Crystal record: LaAuCuGaSn (P4/nmm)

LaAuCuGaSn was derived from LaAuCuGa2 (P4/nmm) by making a 1 + 1 superlattice of Ga and Sn (110) planes (on the ordered crystal's own axes).

PBEsol: plane-wave DFT (VASP), gave the structure
PET-OMat-S: machine-learned potential, relaxed for itself

Computing times, on virtual CPUs of a shared Intel Xeon server
Method | k-points | One run
PBEsol (VASP) | 7×7×3 | 2.3 min on 2 CPUs
r2SCAN (VASP) | 7×7×3 | 55 min on 2 CPUs
MS-B86bl (VASP) | 7×7×3 | 62 min on 2 CPUs
PET-OMat-S | n/a | under 1 s on 1 CPU
One run is the wall time to compute the 10-atom cell from scratch, at fixed geometry with those k-points, plus any analysis of its bands, orbitals and charges, which differs between methods.

The density of states is a broadened average over interpolated bands, and can be 20% or more from the value at the Fermi level itself.

The crystal is tetragonal (P4/nmm). Its primitive cell in JSON:
{"lattice_angstrom": [[3.1564, 0.0, 3.1564], [3.1564, 0.0, -3.1564], [0.0, 10.3017, 0.0]], "species": ["Cu", "Cu", "Sn", "Sn", "Ga", "Ga", "La", "La", "Au", "Au"], "fractional": [[0.5, 0.0, 0.3615], [0.0, 0.5, 0.6385], [0.0, 0.0, 0.5], [0.5, 0.5, 0.5], [0.5, 0.0, 0.132], [0.0, 0.5, 0.868], [0.5, 0.0, 0.7599], [0.0, 0.5, 0.2401], [0.0, 0.0, 0.0], [0.5, 0.5, 0.0]]}

Method | Formation energy (eV/atom) | Volume per atom (Å³) | Bulk modulus (GPa) | Density of states within 0.4 eV of E_F (states/eV per atom)
PBEsol | −0.592 | 20.53 | n/a | 0.49
PET-OMat-S | −0.573 | 21.51 | 78 | n/a

It has no band gap in PBEsol.

At 0 K, PET-OMat-S finds no imaginary vibration in a supercell of 40 atoms.